Relaxed structures: WMoAl10

In WMoAl10, one Al atom in 40 (site 5 of 5) was replaced by Fe, Ge or Cd. All runs used one cell of 48 atoms, in which the atoms and the lattice relaxed.

Fe substituting for Al (site 5 of 5) in WMoAl10 (P312), 1 in 40, spin-polarized, relaxed in PBE:
{"group": "P312", "cell": {"a": 9.799, "c": 8.883}, "sites": [["Al", "1a", 0, 0, 0], ["Al", "1b", 0, 0, 0.5], ["Al", "1c", "1/3", "2/3", 0], ["Al", "3j", 0.3362, 0.1681, 0], ["Al", "3j", 0.5014, 0.0029, 0], ["Al", "3k", 0.1669, 0.3338, 0.5], ["Al", "3k", 0.5039, 0.0078, 0.5], ["Al", "6l", 0.001, 0.3313, 0.7511], ["Al", "6l", 0.1658, 0.5, 0.2502], ["Al", "6l", 0.1698, 0.0008, 0.2492], ["Al", "6l", 0.5056, 0.1743, 0.2566], ["Fe", "1f", "2/3", "1/3", 0.5], ["Mo", "1e", "2/3", "1/3", 0], ["Mo", "3j", 0.1664, 0.3329, 0], ["W", "1d", "1/3", "2/3", 0.5], ["W", "3k", 0.3299, 0.1649, 0.5]]}

Ge substituting for Al (site 5 of 5) in WMoAl10 (P312), 1 in 40, relaxed in PBE:
{"group": "P312", "cell": {"a": 9.836, "c": 8.87}, "sites": [["Al", "1a", 0, 0, 0], ["Al", "1b", 0, 0, 0.5], ["Al", "1c", "1/3", "2/3", 0], ["Al", "3j", 0.0011, 0.5006, 0], ["Al", "3j", 0.3327, 0.1664, 0], ["Al", "3k", 0.0044, 0.5022, 0.5], ["Al", "3k", 0.1664, 0.3327, 0.5], ["Al", "6l", 0.1693, 0.0007, 0.25], ["Al", "6l", 0.1705, 0.5, 0.2493], ["Al", "6l", 0.3312, 0.0007, 0.7501], ["Al", "6l", 0.4996, 0.1681, 0.2486], ["Ge", "1f", "2/3", "1/3", 0.5], ["Mo", "1e", "2/3", "1/3", 0], ["Mo", "3j", 0.1665, 0.3331, 0], ["W", "1d", "1/3", "2/3", 0.5], ["W", "3k", 0.3351, 0.1676, 0.5]]}

Cd substituting for Al (site 5 of 5) in WMoAl10 (P312), 1 in 40, relaxed in PBE:
{"group": "P312", "cell": {"a": 9.861, "c": 8.896}, "sites": [["Al", "1a", 0, 0, 0], ["Al", "1b", 0, 0, 0.5], ["Al", "1c", "1/3", "2/3", 0], ["Al", "3j", 0.0006, 0.5003, 0], ["Al", "3j", 0.3319, 0.166, 0], ["Al", "3k", 0.0015, 0.5007, 0.5], ["Al", "3k", 0.1661, 0.3322, 0.5], ["Al", "6l", 0.002, 0.1687, 0.2494], ["Al", "6l", 0.1695, 0.4998, 0.2499], ["Al", "6l", 0.3312, 0.0009, 0.7501], ["Al", "6l", 0.4965, 0.1665, 0.2479], ["Cd", "1f", "2/3", "1/3", 0.5], ["Mo", "1e", "2/3", "1/3", 0], ["Mo", "3j", 0.1669, 0.3338, 0], ["W", "1d", "1/3", "2/3", 0.5], ["W", "3k", 0.3237, 0.1618, 0.5]]}
